Crystal record: Cr3As2Sb (Pm)

The starting structure is Materials Project mp-1226373.

Method
VASP relaxed the atoms and the lattice in PBE, with PBE PAW potentials (Cr_pv, As, Sb), a 520 eV cutoff, Gaussian smearing of 0.1 eV and 3×7×2 k-points along the computed cell's own vectors. The spins are collinear and spin–orbit coupling is left out, so no moment has an orbital part. An atom's moment is the part within a sphere round it, so the atoms' moments needn't add up to the cell's. In a test, such moments on V to Ni lay typically 0.2 to 0.4 μB from measured ordered moments. In a test, a search of spin orders like the one below ended with antiparallel spins for three in four known antiferromagnets, and with parallel ones for seven in eight ferromagnets.

Computing times, on virtual CPUs of a shared server
Method | k-points | Work | Runs | Total CPU time
PBE (VASP) | 3×7×2 | 1 cell of 24 atoms, relaxed | 7 | 11 h
A total includes any relaxation, mostly from another method's geometry, and further runs for band edges, spin states, other properties or references, whose cells and meshes can differ.

The PBE formation energy is against the pure elements, each relaxed by the same method, and has no fitted corrections. In a test on known compounds, such values lay typically 0.05 eV per atom from measured enthalpies, and over 0.18 in one case of ten. It doesn't show whether the crystal is stable against other compounds.

Structure
The crystal is monoclinic, Pm (No. 6), with a = 8.677 Å, b = 3.697 Å, c = 13.261 Å, β = 102.3°. These and the sites are of the conventional cell, and the computed one has 24 atoms.

Element | Site | Position | Spin moment in PBE (μB)
Cr | 1a | 0.0276, 0, 0.2640 | 2.45
Cr | 1a | 0.3521, 0, 0.9242 | 2.57
Cr | 1a | 0.6945, 0, 0.5999 | 2.46
Cr | 1a | 0.8275, 0, 0.4112 | 2.67
Cr | 1a | 0.1479, 0, 0.0709 | 2.58
Cr | 1a | 0.4952, 0, 0.7435 | 2.70
Cr | 1b | 0.2941, 1/2, 0.4001 | 2.43
Cr | 1b | 0.6378, 1/2, 0.0666 | 2.51
Cr | 1b | 0.9644, 1/2, 0.7355 | 2.49
Cr | 1b | 0.5358, 1/2, 0.2676 | 2.58
Cr | 1b | 0.8488, 1/2, 0.9184 | 2.61
Cr | 1b | 0.1820, 1/2, 0.5837 | 2.69
As | 1a | 0.7960, 0, 0.7879 | −0.15
As | 1a | 0.1280, 0, 0.4526 | −0.15
As | 1b | 0.1442, 1/2, 0.9315 | −0.16
As | 1b | 0.4820, 1/2, 0.6017 | −0.16
As | 1b | 0.8221, 1/2, 0.2689 | −0.16
As | 1b | 0.5356, 1/2, 0.8790 | −0.16
As | 1b | 0.8700, 1/2, 0.5468 | −0.16
As | 1b | 0.2058, 1/2, 0.2111 | −0.16
Sb | 1a | 0.8499, 0, 0.0689 | −0.14
Sb | 1a | 0.1834, 0, 0.7315 | −0.15
Sb | 1a | 0.5172, 0, 0.4087 | −0.14
Sb | 1a | 0.4580, 0, 0.1258 | −0.14

Results
Net spin moment of the 24-atom cell: PBE gives 30.13 μB
Formation energy: PBE gives −0.047 eV/atom
Volume: PBE gives 17.31 Å³ per atom

In PBE the state given has parallel spins, and no gap or one of under 0.1 eV. Its spins started with sizes of 3 μB on Cr. The crystal was first relaxed from a start with parallel spins, and two other patterns of signs were then tried at that geometry. The first state is the one given. The nearest other had antiparallel spins that cancel, and lay 9 meV per atom of Cr above it. So small a difference leaves the true order open. The relaxation kept the symmetry of the atoms and their starting spins. Any distortions of under 0.02 Å were then averaged out.